Relaxed structures: Li4Ge2S5O

In Li4Ge2S5O, every Ge atom was replaced by Si, Sn or Pb. Each began in the structure of Li4Ge2S5O, and the atoms and the lattice relaxed within its symmetry.

Li4Ge2S5O (Cm), relaxed in HSE06:
{"group": "Cm", "cell": {"a": 6.424, "b": 11.518, "c": 6.415, "beta": 113.77}, "sites": [["Ge", "2a", 0.0151, 0.5, 0.5236], ["Ge", "2a", 0.4747, 0.5, 0.9868], ["Li", "4b", 0.0019, 0.329, 0.9938], ["Li", "4b", 0.4868, 0.3599, 0.5189], ["O", "2a", 0.3405, 0.5, 0.6612], ["S", "2a", 0.3748, 0, 0.1203], ["S", "4b", 0.3895, 0.16, 0.6039], ["S", "4b", 0.3904, 0.3433, 0.1163]]}

Li4Si2S5O (Cm), relaxed in PBEsol:
{"group": "Cm", "cell": {"a": 6.327, "b": 11.385, "c": 6.302, "beta": 115.34}, "sites": [["Li", "4b", 0.0016, 0.33, 0.0044], ["Li", "4b", 0.0091, 0.1445, 0.4812], ["O", "2a", 0.1702, 0, 0.3282], ["S", "2a", 0.1319, 0.5, 0.8764], ["S", "4b", 0.1044, 0.3435, 0.4008], ["S", "4b", 0.1071, 0.1531, 0.888], ["Si", "2a", 0.0316, 0, 0.0171], ["Si", "2a", 0.4799, 0, 0.4717]]}

Li4Si2S5O (Cm), relaxed in r2SCAN:
{"group": "Cm", "cell": {"a": 6.441, "b": 11.399, "c": 6.42, "beta": 116.22}, "sites": [["Li", "4b", 0.0036, 0.1525, 0.4908], ["Li", "4b", 0.4999, 0.1682, 0.0026], ["O", "2a", 0.1783, 0, 0.3217], ["S", "2a", 0.1349, 0.5, 0.8702], ["S", "4b", 0.1039, 0.3448, 0.3971], ["S", "4b", 0.1073, 0.153, 0.8918], ["Si", "2a", 0.0345, 0, 0.0177], ["Si", "2a", 0.4807, 0, 0.4681]]}

Li4Sn2S5O (Cm), relaxed in HSE06:
{"group": "Cm", "cell": {"a": 6.593, "b": 11.781, "c": 6.591, "beta": 111.04}, "sites": [["Li", "4b", 0.0071, 0.3255, 0.9917], ["Li", "4b", 0.4851, 0.3585, 0.5169], ["O", "2a", 0.3512, 0.5, 0.649], ["S", "2a", 0.3879, 0, 0.1103], ["S", "4b", 0.3771, 0.1675, 0.6123], ["S", "4b", 0.3845, 0.3357, 0.1264], ["Sn", "2a", 0.0122, 0.5, 0.5162], ["Sn", "2a", 0.4834, 0.5, 0.9877]]}

Li4Sn2S5O (Cm), relaxed in PBEsol:
{"group": "Cm", "cell": {"a": 6.531, "b": 11.719, "c": 6.524, "beta": 110.28}, "sites": [["Li", "4b", 0.0062, 0.3246, 0.9898], ["Li", "4b", 0.4843, 0.3623, 0.5213], ["O", "2a", 0.3565, 0.5, 0.6455], ["S", "2a", 0.391, 0, 0.1043], ["S", "4b", 0.3753, 0.1695, 0.6098], ["S", "4b", 0.3834, 0.3344, 0.1316], ["Sn", "2a", 0.0129, 0.5, 0.5137], ["Sn", "2a", 0.4837, 0.5, 0.9894]]}

Li4Sn2S5O (Cm), relaxed in r2SCAN:
{"group": "Cm", "cell": {"a": 6.588, "b": 11.779, "c": 6.583, "beta": 110.63}, "sites": [["Li", "4b", 0.0155, 0.1403, 0.4816], ["Li", "4b", 0.4932, 0.1747, 0.0085], ["O", "2a", 0.1468, 0, 0.3527], ["S", "2a", 0.1114, 0.5, 0.8915], ["S", "4b", 0.1161, 0.1645, 0.8723], ["S", "4b", 0.1231, 0.3321, 0.388], ["Sn", "2a", 0.0165, 0, 0.0125], ["Sn", "2a", 0.4871, 0, 0.4846]]}

Li4Pb2S5O (Cm), relaxed in PBEsol:
{"group": "Cm", "cell": {"a": 6.559, "b": 11.849, "c": 6.538, "beta": 107.12}, "sites": [["Li", "4b", 0.0149, 0.1352, 0.4763], ["Li", "4b", 0.4922, 0.1779, 0.0128], ["O", "2a", 0.1323, 0, 0.3641], ["Pb", "2a", 0.0141, 0, 0.0079], ["Pb", "2a", 0.4863, 0, 0.4931], ["S", "2a", 0.101, 0.5, 0.9088], ["S", "4b", 0.1235, 0.1704, 0.8579], ["S", "4b", 0.1314, 0.3255, 0.3873]]}

Li4Pb2S5O (Cm), relaxed in r2SCAN:
{"group": "Cm", "cell": {"a": 6.635, "b": 11.894, "c": 6.623, "beta": 107.95}, "sites": [["Li", "4b", 0.009, 0.3235, 0.9894], ["Li", "4b", 0.483, 0.3636, 0.5204], ["O", "2a", 0.3651, 0.5, 0.6359], ["Pb", "2a", 0.0123, 0.5, 0.5108], ["Pb", "2a", 0.4868, 0.5, 0.9891], ["S", "2a", 0.3974, 0, 0.098], ["S", "4b", 0.3695, 0.1732, 0.6158], ["S", "4b", 0.3789, 0.3307, 0.1363]]}

Li4Pb2S5O (Cm), held on the lattice of Li4Ge2S5O, relaxed in HSE06:
{"group": "Cm", "cell": {"a": 6.427, "b": 11.518, "c": 6.417, "beta": 113.8}, "sites": [["Li", "4b", 0.0032, 0.3215, 0.0123], ["Li", "4b", 0.0093, 0.1337, 0.4688], ["O", "2a", 0.1273, 0, 0.3647], ["Pb", "2a", 0.0172, 0, 0.9996], ["Pb", "2a", 0.4921, 0, 0.4953], ["S", "2a", 0.1025, 0.5, 0.9161], ["S", "4b", 0.1218, 0.1723, 0.8576], ["S", "4b", 0.1251, 0.3224, 0.3946]]}

Li4Pb2S5O (Cm), held on the lattice of Li4Ge2S5O, relaxed in PBEsol:
{"group": "Cm", "cell": {"a": 6.362, "b": 11.486, "c": 6.346, "beta": 113.05}, "sites": [["Li", "4b", 0.0198, 0.3162, 0.0191], ["Li", "4b", 0.4815, 0.369, 0.4477], ["O", "2a", 0.1141, 0, 0.3628], ["Pb", "2a", 0.0447, 0, 0.9956], ["Pb", "2a", 0.4804, 0, 0.5224], ["S", "2a", 0.1279, 0.5, 0.9498], ["S", "4b", 0.1079, 0.321, 0.4044], ["S", "4b", 0.1361, 0.1749, 0.8347]]}

Li4Pb2S5O (Cm), held on the lattice of Li4Ge2S5O, relaxed in r2SCAN:
{"group": "Cm", "cell": {"a": 6.414, "b": 11.524, "c": 6.402, "beta": 113.36}, "sites": [["Li", "4b", 0.0028, 0.1336, 0.4644], ["Li", "4b", 0.0074, 0.3202, 0.0134], ["O", "2a", 0.1224, 0, 0.366], ["Pb", "2a", 0.0234, 0, 0.9992], ["Pb", "2a", 0.4889, 0, 0.5011], ["S", "2a", 0.1075, 0.5, 0.9247], ["S", "4b", 0.1215, 0.3216, 0.3956], ["S", "4b", 0.1261, 0.173, 0.8523]]}
